Relaxed structures: YAg

In YAg, a fraction x of the Ag atoms was replaced by Zn. Every composition used one cell of 6 atoms with 3 of these sites, and the atoms and the lattice relaxed.

YAg (R-3m), relaxed in r2SCAN (VASP):
{"group": "R-3m", "cell": {"a": 5.124, "c": 6.285}, "sites": [["Ag", "3a", 0, 0, 0], ["Y", "3b", 0, 0, 0.5]]}

Y3ZnAg2 (P-3m1), relaxed in PBEsol (GPAW):
{"group": "P-3m1", "cell": {"a": 5.034, "c": 6.171}, "sites": [["Ag", "2d", "1/3", "2/3", 0.6774], ["Y", "1b", 0, 0, 0.5], ["Y", "2d", "1/3", "2/3", 0.1664], ["Zn", "1a", 0, 0, 0]]}

Y3ZnAg2 (P-3m1), relaxed in LDA (SIESTA):
{"group": "P-3m1", "cell": {"a": 4.953, "c": 6.075}, "sites": [["Ag", "2d", "1/3", "2/3", 0.6774], ["Y", "1b", 0, 0, 0.5], ["Y", "2d", "1/3", "2/3", 0.1664], ["Zn", "1a", 0, 0, 0]]}

Y3Zn2Ag (P-3m1), relaxed in PBEsol (GPAW):
{"group": "P-3m1", "cell": {"a": 5.003, "c": 6.138}, "sites": [["Ag", "1b", 0, 0, 0.5], ["Y", "1a", 0, 0, 0], ["Y", "2d", "1/3", "2/3", 0.6705], ["Zn", "2d", "1/3", "2/3", 0.161]]}

Y3Zn2Ag (P-3m1), relaxed in LDA (SIESTA):
{"group": "P-3m1", "cell": {"a": 4.927, "c": 6.015}, "sites": [["Ag", "1b", 0, 0, 0.5], ["Y", "1a", 0, 0, 0], ["Y", "2d", "1/3", "2/3", 0.6748], ["Zn", "2d", "1/3", "2/3", 0.1703]]}

YZn (Pm-3m), relaxed in r2SCAN (VASP):
{"group": "Pm-3m", "cell": {"a": 3.564}, "sites": [["Y", "1b", 0.5, 0.5, 0.5], ["Zn", "1a", 0, 0, 0]]}

YZn (Pm-3m), relaxed in LDA (SIESTA):
{"group": "Pm-3m", "cell": {"a": 3.461}, "sites": [["Y", "1b", 0.5, 0.5, 0.5], ["Zn", "1a", 0, 0, 0]]}
